Relaxed structures: Ba2MnCdO4

Biaxial strain was applied to Ba2MnCdO4 in the (001) plane. Positive strain is tensile. Indices refer to the conventional cell of the ordered crystal (P4/mmm). The atoms and the rest of the lattice relaxed, so that the only stress is the imposed one.

Ba2MnCdO4 (P4/mmm), spin-polarized, relaxed in PBEsol (Quantum ESPRESSO):
{"group": "P4/mmm", "cell": {"a": 3.852, "c": 9.163}, "sites": [["Ba", "2h", 0.5, 0.5, 0.2899], ["Cd", "1a", 0, 0, 0], ["Mn", "1b", 0, 0, 0.5], ["O", "2e", 0, 0.5, 0.5], ["O", "2g", 0, 0, 0.2892]]}

Ba2MnCdO4 (P4/mmm), -2.4% biaxial strain in the (001) plane, spin-polarized, relaxed in PBEsol (Quantum ESPRESSO):
{"group": "P4/mmm", "cell": {"a": 3.76, "c": 9.372}, "sites": [["Ba", "2h", 0.5, 0.5, 0.2895], ["Cd", "1a", 0, 0, 0], ["Mn", "1b", 0, 0, 0.5], ["O", "2e", 0, 0.5, 0.5], ["O", "2g", 0, 0, 0.2917]]}

Ba2MnCdO4 (P4/mmm), -1.2% biaxial strain in the (001) plane, spin-polarized, relaxed in PBEsol (Quantum ESPRESSO):
{"group": "P4/mmm", "cell": {"a": 3.806, "c": 9.273}, "sites": [["Ba", "2h", 0.5, 0.5, 0.2897], ["Cd", "1a", 0, 0, 0], ["Mn", "1b", 0, 0, 0.5], ["O", "2e", 0, 0.5, 0.5], ["O", "2g", 0, 0, 0.2907]]}

Ba2MnCdO4 (P4/mmm), +1.2% biaxial strain in the (001) plane, spin-polarized, relaxed in PBEsol (Quantum ESPRESSO):
{"group": "P4/mmm", "cell": {"a": 3.899, "c": 9.068}, "sites": [["Ba", "2h", 0.5, 0.5, 0.2902], ["Cd", "1a", 0, 0, 0], ["Mn", "1b", 0, 0, 0.5], ["O", "2e", 0, 0.5, 0.5], ["O", "2g", 0, 0, 0.2882]]}

Ba2MnCdO4 (P4/mmm), +2.4% biaxial strain in the (001) plane, spin-polarized, relaxed in PBEsol (Quantum ESPRESSO):
{"group": "P4/mmm", "cell": {"a": 3.945, "c": 8.98}, "sites": [["Ba", "2h", 0.5, 0.5, 0.2906], ["Cd", "1a", 0, 0, 0], ["Mn", "1b", 0, 0, 0.5], ["O", "2e", 0, 0.5, 0.5], ["O", "2g", 0, 0, 0.2871]]}

Ba2MnCdO4 (P4/mmm), +2.4% biaxial strain in the (001) plane, other dimensions held, spin-polarized, relaxed in PBEsol (Quantum ESPRESSO):
{"group": "P4/mmm", "cell": {"a": 3.945, "c": 9.163}, "sites": [["Ba", "2h", 0.5, 0.5, 0.2941], ["Cd", "1a", 0, 0, 0], ["Mn", "1b", 0, 0, 0.5], ["O", "2e", 0, 0.5, 0.5], ["O", "2g", 0, 0, 0.2914]]}
